Computed properties of Cu2Hf3Si4 (C2/m)

This crystal was modelled from Fe2Hf3Si4 (C2/m) by replacing Fe by Cu.

Method
VASP relaxed the cell in r2SCAN, with PBE PAW potentials (Si, Cu, Hf_pv), a 500 eV cutoff, Gaussian smearing of 0.1 eV. A copy was also relaxed with PBEsol (Quantum ESPRESSO) and the machine-learned potential PET-OMat-S.

Computing times, on virtual CPUs of a shared Intel Xeon server
Method | k-points | One run
r2SCAN (VASP) | 9×9×5 | not given
r2SCAN (GPAW) | 9×9×5 | 4.6 min on 8 CPUs
PBEsol (Quantum ESPRESSO) | 9×9×5 | not given
OFR2 (VASP) | 9×9×5 | not given
PET-OMat-S | n/a | under 1 s on 1 CPU
One run is the wall time to compute the 9-atom cell from scratch, at fixed geometry with those k-points, plus any analysis of its bands, orbitals and charges, which differs between methods.

The density of states is a broadened average over interpolated bands, and can be 20% or more from the value at the Fermi level itself.

Structure
data_Cu2Hf3Si4
_symmetry_space_group_name_H-M 'C2/m'
_symmetry_Int_Tables_number 12
_cell_length_a 9.861
_cell_length_b 3.863
_cell_length_c 7.683
_cell_angle_alpha 90
_cell_angle_beta 110.1
_cell_angle_gamma 90
loop_
_atom_site_label
_atom_site_fract_x
_atom_site_fract_y
_atom_site_fract_z
Si1 0.0867 0 0.4122
Si2 0.7184 0 0.0655
Cu1 0.3249 0 0.6652
Hf1 0 0 0
Hf2 0.3773 0 0.3037

Properties
Method | Formation energy (eV/atom) | Volume per atom (Å³) | Bulk modulus (GPa) | Density of states at E_F (states/eV per atom)
r2SCAN | −0.555 | 15.27 | n/a | 0.22
PBEsol | −0.612 | 15.10 | n/a | 0.24
PET-OMat-S | −0.528 | 15.53 | 148 | n/a

It has no band gap in r2SCAN.

Stability
At 0 K, PET-OMat-S finds no imaginary vibration in a supercell of 72 atoms.